Relaxed structures: Mg4Sc5Au

In Mg4Sc5Au, one Mg atom in 16 (8-fold site) was replaced by Al, Mn or Ag. All runs used one cell of 40 atoms, in which the atoms and the lattice relaxed.

Mg4Sc5Au (P4/mmm), relaxed in r2SCAN:
{"group": "P4/mmm", "cell": {"a": 3.544, "c": 17.727}, "sites": [["Au", "1d", 0.5, 0.5, 0.5], ["Mg", "2h", 0.5, 0.5, 0.1034], ["Mg", "2h", 0.5, 0.5, 0.308], ["Sc", "1a", 0, 0, 0], ["Sc", "2g", 0, 0, 0.2076], ["Sc", "2g", 0, 0, 0.4113]]}

Mg4Sc5Au (P4/mmm), relaxed in PBEsol:
{"group": "P4/mmm", "cell": {"a": 3.512, "c": 17.545}, "sites": [["Au", "1d", 0.5, 0.5, 0.5], ["Mg", "2h", 0.5, 0.5, 0.1036], ["Mg", "2h", 0.5, 0.5, 0.3083], ["Sc", "1a", 0, 0, 0], ["Sc", "2g", 0, 0, 0.208], ["Sc", "2g", 0, 0, 0.4112]]}

Al substituting for Mg (8-fold site) in Mg4Sc5Au (P4/mmm), 1 in 16, relaxed in r2SCAN:
{"group": "I4mm", "cell": {"a": 7.064, "c": 35.326}, "sites": [["Al", "2a", 0, 0, 0.302], ["Au", "2a", 0, 0, 0.0003], ["Au", "2a", 0, 0, 0.4993], ["Au", "4b", 0, 0.5, 0.4995], ["Mg", "2a", 0, 0, 0.0963], ["Mg", "2a", 0, 0, 0.1981], ["Mg", "2a", 0, 0, 0.4044], ["Mg", "2a", 0, 0, 0.5962], ["Mg", "2a", 0, 0, 0.7008], ["Mg", "2a", 0, 0, 0.8019], ["Mg", "2a", 0, 0, 0.9011], ["Mg", "4b", 0, 0.5, 0.0963], ["Mg", "4b", 0, 0.5, 0.1997], ["Mg", "4b", 0, 0.5, 0.302], ["Mg", "4b", 0, 0.5, 0.4026], ["Sc", "8c", 0.2432, 0.2432, 0.2522], ["Sc", "8c", 0.2437, 0.2437, 0.3521], ["Sc", "8c", 0.248, 0.248, 0.9547], ["Sc", "8c", 0.249, 0.249, 0.544], ["Sc", "8c", 0.2495, 0.2495, 0.6469]]}

Al substituting for Mg (8-fold site) in Mg4Sc5Au (P4/mmm), 1 in 16, relaxed in PBEsol:
{"group": "I4mm", "cell": {"a": 7.008, "c": 34.915}, "sites": [["Al", "2a", 0, 0, 0.3021], ["Au", "2a", 0, 0, 0.0002], ["Au", "2a", 0, 0, 0.4993], ["Au", "4b", 0, 0.5, 0.4995], ["Mg", "2a", 0, 0, 0.0961], ["Mg", "2a", 0, 0, 0.1979], ["Mg", "2a", 0, 0, 0.4047], ["Mg", "2a", 0, 0, 0.5961], ["Mg", "2a", 0, 0, 0.7009], ["Mg", "2a", 0, 0, 0.8019], ["Mg", "2a", 0, 0, 0.9011], ["Mg", "4b", 0, 0.5, 0.0961], ["Mg", "4b", 0, 0.5, 0.1996], ["Mg", "4b", 0, 0.5, 0.302], ["Mg", "4b", 0, 0.5, 0.4028], ["Sc", "8c", 0.2425, 0.2425, 0.2522], ["Sc", "8c", 0.2429, 0.2429, 0.3522], ["Sc", "8c", 0.2479, 0.2479, 0.9547], ["Sc", "8c", 0.2489, 0.2489, 0.5441], ["Sc", "8c", 0.2494, 0.2494, 0.6467]]}

Mn substituting for Mg (8-fold site) in Mg4Sc5Au (P4/mmm), 1 in 16, relaxed in r2SCAN:
{"group": "I4mm", "cell": {"a": 7.059, "c": 35.155}, "sites": [["Au", "2a", 0, 0, 0.0002], ["Au", "2a", 0, 0, 0.4989], ["Au", "4b", 0, 0.5, 0.4986], ["Mg", "2a", 0, 0, 0.097], ["Mg", "2a", 0, 0, 0.1972], ["Mg", "2a", 0, 0, 0.4057], ["Mg", "2a", 0, 0, 0.5959], ["Mg", "2a", 0, 0, 0.7045], ["Mg", "2a", 0, 0, 0.8019], ["Mg", "2a", 0, 0, 0.8972], ["Mg", "4b", 0, 0.5, 0.0966], ["Mg", "4b", 0, 0.5, 0.2012], ["Mg", "4b", 0, 0.5, 0.3022], ["Mg", "4b", 0, 0.5, 0.4011], ["Mn", "2a", 0, 0, 0.3019], ["Sc", "8c", 0.2266, 0.2266, 0.3489], ["Sc", "8c", 0.2272, 0.2272, 0.2556], ["Sc", "8c", 0.2467, 0.2467, 0.9542], ["Sc", "8c", 0.2467, 0.2467, 0.6473], ["Sc", "8c", 0.2487, 0.2487, 0.5439]]}

Mn substituting for Mg (8-fold site) in Mg4Sc5Au (P4/mmm), 1 in 16, relaxed in PBEsol:
{"group": "I4mm", "cell": {"a": 7.01, "c": 34.703}, "sites": [["Au", "2a", 0, 0, 0.0002], ["Au", "2a", 0, 0, 0.4986], ["Au", "4b", 0, 0.5, 0.4987], ["Mg", "2a", 0, 0, 0.097], ["Mg", "2a", 0, 0, 0.1965], ["Mg", "2a", 0, 0, 0.4066], ["Mg", "2a", 0, 0, 0.5956], ["Mg", "2a", 0, 0, 0.7047], ["Mg", "2a", 0, 0, 0.8019], ["Mg", "2a", 0, 0, 0.897], ["Mg", "4b", 0, 0.5, 0.0965], ["Mg", "4b", 0, 0.5, 0.2012], ["Mg", "4b", 0, 0.5, 0.3022], ["Mg", "4b", 0, 0.5, 0.4012], ["Mn", "2a", 0, 0, 0.3019], ["Sc", "8c", 0.2246, 0.2246, 0.349], ["Sc", "8c", 0.2253, 0.2253, 0.2557], ["Sc", "8c", 0.2457, 0.2457, 0.6471], ["Sc", "8c", 0.2458, 0.2458, 0.9542], ["Sc", "8c", 0.2485, 0.2485, 0.5441]]}

Ag substituting for Mg (8-fold site) in Mg4Sc5Au (P4/mmm), 1 in 16, relaxed in r2SCAN:
{"group": "I4mm", "cell": {"a": 7.07, "c": 35.33}, "sites": [["Ag", "2a", 0, 0, 0.302], ["Au", "2a", 0, 0, 0.0001], ["Au", "2a", 0, 0, 0.4991], ["Au", "4b", 0, 0.5, 0.4996], ["Mg", "2a", 0, 0, 0.0966], ["Mg", "2a", 0, 0, 0.1972], ["Mg", "2a", 0, 0, 0.4051], ["Mg", "2a", 0, 0, 0.5961], ["Mg", "2a", 0, 0, 0.7005], ["Mg", "2a", 0, 0, 0.8017], ["Mg", "2a", 0, 0, 0.9017], ["Mg", "4b", 0, 0.5, 0.0963], ["Mg", "4b", 0, 0.5, 0.1993], ["Mg", "4b", 0, 0.5, 0.3018], ["Mg", "4b", 0, 0.5, 0.403], ["Sc", "8c", 0.2444, 0.2444, 0.2516], ["Sc", "8c", 0.2446, 0.2446, 0.3522], ["Sc", "8c", 0.2486, 0.2486, 0.9551], ["Sc", "8c", 0.2487, 0.2487, 0.6468], ["Sc", "8c", 0.2496, 0.2496, 0.5443]]}

Ag substituting for Mg (8-fold site) in Mg4Sc5Au (P4/mmm), 1 in 16, relaxed in PBEsol:
{"group": "I4mm", "cell": {"a": 7.009, "c": 34.938}, "sites": [["Ag", "2a", 0, 0, 0.3019], ["Au", "2a", 0, 0, 0], ["Au", "2a", 0, 0, 0.4993], ["Au", "4b", 0, 0.5, 0.4996], ["Mg", "2a", 0, 0, 0.0965], ["Mg", "2a", 0, 0, 0.1972], ["Mg", "2a", 0, 0, 0.4051], ["Mg", "2a", 0, 0, 0.5959], ["Mg", "2a", 0, 0, 0.7006], ["Mg", "2a", 0, 0, 0.8017], ["Mg", "2a", 0, 0, 0.9016], ["Mg", "4b", 0, 0.5, 0.0962], ["Mg", "4b", 0, 0.5, 0.1993], ["Mg", "4b", 0, 0.5, 0.3019], ["Mg", "4b", 0, 0.5, 0.4031], ["Sc", "8c", 0.244, 0.244, 0.2517], ["Sc", "8c", 0.2443, 0.2443, 0.3523], ["Sc", "8c", 0.2485, 0.2485, 0.6467], ["Sc", "8c", 0.2486, 0.2486, 0.955], ["Sc", "8c", 0.2495, 0.2495, 0.5443]]}
